Relaxed structures: TiCo2

In TiCo2, one Co atom in 16 was replaced by Be, Ca or Sc. All runs used one cell of 24 atoms, in which the atoms and the lattice relaxed.

Be substituting for Co in TiCo2 (Fd-3m), 1 in 16, relaxed in r2SCAN:
{"group": "R-3m", "cell": {"a": 9.345, "c": 11.208}, "sites": [["Be", "3b", 0, 0, 0.5], ["Co", "9d", 0, 0.5, 0.5], ["Co", "18f", 0, 0.2499, 0], ["Co", "18h", 0.0835, 0.1669, 0.6626], ["Ti", "6c", 0, 0, 0.1256], ["Ti", "18h", 0, 0.5, 0.8742]]}

Be substituting for Co in TiCo2 (Fd-3m), 1 in 16, relaxed in PBEsol:
{"group": "R-3m", "cell": {"a": 9.304, "c": 11.169}, "sites": [["Be", "3b", 0, 0, 0.5], ["Co", "9d", 0, 0.5, 0.5], ["Co", "18f", 0, 0.2501, 0], ["Co", "18h", 0.0834, 0.1668, 0.6624], ["Ti", "6c", 0, 0, 0.1254], ["Ti", "18h", 0.0005, 0.5002, 0.8745]]}

Be substituting for Co in TiCo2 (Fd-3m), 1 in 16, relaxed in HSE06:
{"group": "R-3m", "cell": {"a": 9.335, "c": 11.072}, "sites": [["Be", "3b", 0, 0, 0.5], ["Co", "9d", 0, 0.5, 0.5], ["Co", "18f", 0, 0.2494, 0], ["Co", "18h", 0.0836, 0.1673, 0.66], ["Ti", "6c", 0, 0, 0.1272], ["Ti", "18h", 0.0007, 0.5003, 0.1269]]}

Ca substituting for Co in TiCo2 (Fd-3m), 1 in 16, relaxed in r2SCAN:
{"group": "R-3m", "cell": {"a": 9.482, "c": 11.547}, "sites": [["Ca", "3b", 0, 0, 0.5], ["Co", "9d", 0, 0.5, 0.5], ["Co", "18f", 0, 0.2518, 0], ["Co", "18h", 0.0846, 0.1691, 0.6788], ["Ti", "6c", 0, 0, 0.118], ["Ti", "18h", 0.0203, 0.5102, 0.8752]]}

Ca substituting for Co in TiCo2 (Fd-3m), 1 in 16, relaxed in PBEsol:
{"group": "R-3m", "cell": {"a": 9.431, "c": 11.501}, "sites": [["Ca", "3b", 0, 0, 0.5], ["Co", "9d", 0, 0.5, 0.5], ["Co", "18f", 0, 0.2516, 0], ["Co", "18h", 0.0845, 0.169, 0.678], ["Ti", "6c", 0, 0, 0.1184], ["Ti", "18h", 0.0195, 0.5098, 0.8753]]}

Ca substituting for Co in TiCo2 (Fd-3m), 1 in 16, relaxed in HSE06:
{"group": "R-3m", "cell": {"a": 9.518, "c": 11.334}, "sites": [["Ca", "3b", 0, 0, 0.5], ["Co", "9d", 0, 0.5, 0.5], ["Co", "18f", 0, 0.2532, 0], ["Co", "18h", 0.0835, 0.167, 0.6787], ["Ti", "6c", 0, 0, 0.1168], ["Ti", "18h", 0.0243, 0.5122, 0.8743]]}

Sc substituting for Co in TiCo2 (Fd-3m), 1 in 16, relaxed in r2SCAN:
{"group": "R-3m", "cell": {"a": 9.458, "c": 11.442}, "sites": [["Co", "9d", 0, 0.5, 0.5], ["Co", "18f", 0, 0.2504, 0], ["Co", "18h", 0.0852, 0.1704, 0.6726], ["Sc", "3b", 0, 0, 0.5], ["Ti", "6c", 0, 0, 0.1211], ["Ti", "18h", 0.0151, 0.5076, 0.8745]]}

Sc substituting for Co in TiCo2 (Fd-3m), 1 in 16, relaxed in PBEsol:
{"group": "R-3m", "cell": {"a": 9.41, "c": 11.404}, "sites": [["Co", "9d", 0, 0.5, 0.5], ["Co", "18f", 0, 0.2504, 0], ["Co", "18h", 0.0849, 0.1699, 0.6725], ["Sc", "3b", 0, 0, 0.5], ["Ti", "6c", 0, 0, 0.1212], ["Ti", "18h", 0.0148, 0.5074, 0.8746]]}

Sc substituting for Co in TiCo2 (Fd-3m), 1 in 16, relaxed in HSE06:
{"group": "R-3m", "cell": {"a": 9.465, "c": 11.269}, "sites": [["Co", "9d", 0, 0.5, 0.5], ["Co", "18f", 0, 0.2506, 0], ["Co", "18h", 0.0853, 0.1707, 0.6707], ["Sc", "3b", 0, 0, 0.5], ["Ti", "6c", 0, 0, 0.121], ["Ti", "18h", 0.0177, 0.5088, 0.8734]]}
